Crystal record: PdAu2Fe4 (Cmmm)

PdAu2Fe4 was built from PtAu2Cu4 (Cmmm) by replacing Cu by Fe, then replacing Pt by Pd.

VASP relaxed the cell in PBEsol, with PBE PAW potentials (Fe, Pd, Au), a 450 eV cutoff, Gaussian smearing of 0.1 eV. That geometry also served for r2SCAN (VASP) and MS-B86bl (VASP). A copy was also relaxed with the machine-learned potential PET-OMat-S.

Computing times, on virtual CPUs of a shared Intel Xeon server
Method | k-points | One run
PBEsol (VASP) | 14×13×13 | not given
r2SCAN (VASP) | 14×13×13 | not given
MS-B86bl (VASP) | 14×13×13 | not given
PET-OMat-S | n/a | under 1 s on 1 CPU
PBEsol+DMFT (w2dynamics) | 12×12×12 | 10 min on 16 CPUs
One run is the wall time to compute the 7-atom cell from scratch, at fixed geometry with those k-points, plus any analysis of its bands, orbitals and charges, which differs between methods. DMFT's k-points and times are for primitive cells, which can have fewer atoms, and one run covers its bands and all the iterations of its loop.

A machine-learned potential finds that this structure, once disturbed, distorts and gains at least 23 meV per atom. MS-B86bl is a meta-GGA “made simple”, meant for molecules on metals. The density of states is a broadened average over interpolated bands, and can be 20% or more from the value at the Fermi level itself. Bulk PdAu2Fe4 was computed with parallel spins. At its relaxed geometry under PBEsol, the lower of two antiparallel starts ends within 15 meV per magnetic atom, so the true order is left open.

Method | Formation energy (eV/atom) | Spin moment per atom (μB) | Volume per atom (Å³) | Density of states at E_F (states/eV per atom)
PBEsol | 0.119 | 1.60 | 13.84 | 0.87
PET-OMat-S | 0.079 | n/a | 14.63 | n/a
r2SCAN | n/a | 1.72 | n/a | 0.70
MS-B86bl | n/a | 1.67 | n/a | 0.69

It has no band gap in PBEsol, and the states at the Fermi level are mainly Fe d. Dynamical mean-field theory (PBEsol+DMFT in w2dynamics; U = 6.6 eV and J = 0.82 eV on Fe d; U = 5.1 eV and J = 0.7 eV on Pd d) describes the paramagnet at 600 K. Such results depend on U and J. The paramagnet is a bad metal, in which d electrons of Fe scatter too strongly to form quasiparticles, so it has no mass enhancement. It has unscreened d moments of up to 2.4 μB.

At 0 K, PET-OMat-S finds it unstable against strain. In PBEsol it is unstable against its elements.

The crystal is orthorhombic (Cmmm). Its primitive cell in extended XYZ format, in Å:
7
Lattice="0 0 -2.8411 -2.8992 0 0 -1.4496 11.7656 0" pbc="T T T"
Fe -2.899 2.93 0
Fe -1.45 8.836 0
Fe -2.899 10.122 -1.421
Fe -1.45 1.643 -1.421
Pd 0 0 0
Au -2.899 7.079 -1.421
Au -1.45 4.687 -1.421